Computed properties of YFe3Ni2 (P6/mmm)

The starting structure is a calculated one from the Alexandria database (agm002272122).

How was it computed?
The geometry is from PBEsol (VASP, 500 eV cutoff) under symmetry constraints. Single-point runs followed with r2SCAN (Quantum ESPRESSO) and v2-sregTM (VASP). Values from the machine-learned potential PET-OMat-S follow a separate relaxation.

Computing times, on virtual CPUs of a shared Intel Xeon server
Method | k-points | One run
PBEsol (VASP) | 9×9×10 | not given
r2SCAN (Quantum ESPRESSO) | 9×9×10 | 4.6 min on 16 CPUs
v2-sregTM (VASP) | 9×9×10 | not given
RPA@PBEsol (VASP) | n/a | not given
PET-OMat-S | n/a | under 1 s on 1 CPU
PBEsol+DMFT (w2dynamics) | 12×12×12 | not given
One run is the wall time to compute the 6-atom cell from scratch, at fixed geometry with those k-points, plus any analysis of its bands, orbitals and charges, which differs between methods. The RPA's time for a cell covers about twenty starts of its program, on the primitive cell and several k-meshes, which count as one run. DMFT's k-points and times are for primitive cells, which can have fewer atoms, and one run covers its bands and all the iterations of its loop.

v2-sregTM is a simplified and regularised form of Tao and Mo's meta-GGA. The density of states is a broadened average over interpolated bands, and can be 20% or more from the value at the Fermi level itself. Bulk YFe3Ni2 was computed with parallel spins. At its relaxed geometry under PBEsol, the lower of two antiparallel starts ends about 25 meV per magnetic atom higher, and no other order was tried.

What does the calculation predict?
Property | Method and value
Formation energy (eV/atom) | PBEsol gives −0.130, PET-OMat-S gives −0.148
Spin moment per atom (μB) | PBEsol gives 1.20, r2SCAN gives 1.45, v2-sregTM gives 1.29
Volume per atom (Å³) | PBEsol gives 13.53, PET-OMat-S gives 14.23
Bulk modulus (GPa) | PET-OMat-S gives 99
Density of states at E_F (states/eV per atom) | PBEsol gives 1.09, r2SCAN gives 0.65, v2-sregTM gives 0.81

It has no band gap in PBEsol, and the states at the Fermi level are mainly Fe d and Ni d. Dynamical mean-field theory (PBEsol+DMFT in w2dynamics; U = 6.6 eV and J = 0.82 eV on Fe d; U = 8.5 eV and J = 0.93 eV on Ni d) describes the paramagnet at 600 K. Such results depend on U and J. The paramagnet is a metal whose quasiparticles are damped, so its mass enhancement is rough. It has a mass enhancement of 3.3 and unscreened d moments of up to 1.7 μB.

What is known of its stability?
At 0 K, PET-OMat-S finds no imaginary vibration in a supercell of 48 atoms. The RPA's numerical error is about 5 meV per atom in a crystal with a clear gap and 15 in one without (40 in a magnetic metal), or at times three times that, so it doesn't resolve smaller differences. Its formation energies count from magnetic elements whose own energies can be 0.1 to 0.2 eV per atom off. In RPA@PBEsol (VASP), at the PBEsol geometry and so with some strain energy, this crystal's formation energy from the elements is −0.112 eV/atom.

Where are the atoms?
{"space_group": "P6/mmm (No. 191)", "abc_angstrom": [4.814, 4.814, 4.043], "angles": [90, 90, 120], "sites": [["Fe", "3g", 0, 0.5, 0.5], ["Ni", "2c", 0.3333, 0.6667, 0], ["Y", "1a", 0, 0, 0]]}